Relaxed structures: Pt3Al

In Pt3Al, one Al atom in 8 was replaced by V or Ru. All runs used one cell of 32 atoms, in which the atoms and the lattice relaxed.

V substituting for Al in Pt3Al (P4/mbm), 1 in 8, relaxed in PBEsol:
32
Lattice="-5.4715 5.4715 0 -5.4712 -5.4712 0 5.4713 -0.0002 7.7653" pbc="T T T"
Pt -6.739 -4.004 0.012
Pt -4.203 -1.467 0.012
Pt -6.91 -1.297 0.021
Pt -9.504 1.298 0.021
Pt -6.749 1.458 0.02
Pt -4.194 4.014 0.02
V -5.471 -2.736 1.942
Pt -2.771 -2.735 1.941
Al -8.207 0 1.938
Pt -5.471 -0.035 1.941
Al -2.736 0 1.945
Pt 0 0.035 1.941
Al -5.471 2.736 1.942
Pt -2.7 2.736 1.941
Pt -1.461 -4.197 3.887
Pt -4.202 -4.005 3.871
Pt -6.741 -1.466 3.871
Pt -1.279 -1.457 3.863
Pt -4.034 -1.298 3.862
Pt 1.462 -1.274 3.887
Pt -1.437 1.298 3.862
Pt -4.192 1.457 3.863
Pt -2.736 -2.725 5.824
Al 0 -2.736 5.805
Pt -5.461 0 5.824
Al -2.736 0 5.824
Pt -0.011 0 5.824
Al 2.736 0 5.824
Pt -2.736 2.725 5.824
Al 0 2.736 5.842
Pt 4.009 -1.273 7.761
Pt 1.463 1.273 7.761

Ru substituting for Al in Pt3Al (P4/mbm), 1 in 8, spin-polarized, relaxed in PBEsol:
32
Lattice="-5.4857 5.4857 0 -5.4864 -5.4864 0 5.486 0.0003 7.7565" pbc="T T T"
Pt -6.856 -4.113 0.002
Pt -4.115 -4.114 0.002
Pt -6.857 -1.373 0.002
Pt -4.116 -1.373 0.002
Pt -6.855 1.374 0.001
Pt -4.116 1.373 0
Pt -6.856 4.112 0
Pt -4.117 4.111 0.001
Ru -5.486 -2.743 1.939
Pt -2.752 -2.744 1.939
Al -8.229 0 1.939
Pt -5.486 -0.009 1.939
Al -2.743 0 1.94
Pt 0 0.009 1.939
Al -5.486 2.743 1.938
Pt -2.734 2.743 1.939
Pt -1.37 -4.113 3.878
Pt -4.115 -1.372 3.876
Pt -1.368 -1.375 3.877
Pt 1.37 -1.373 3.878
Pt -4.118 1.375 3.877
Pt -1.371 1.372 3.876
Pt 1.37 1.373 3.877
Pt -1.369 4.113 3.877
Pt -2.743 -2.743 5.817
Al 0 -2.743 5.81
Pt -5.486 0 5.817
Al -2.743 0 5.817
Pt 0 0 5.817
Al 2.743 0 5.818
Pt -2.743 2.743 5.817
Al 0 2.743 5.825
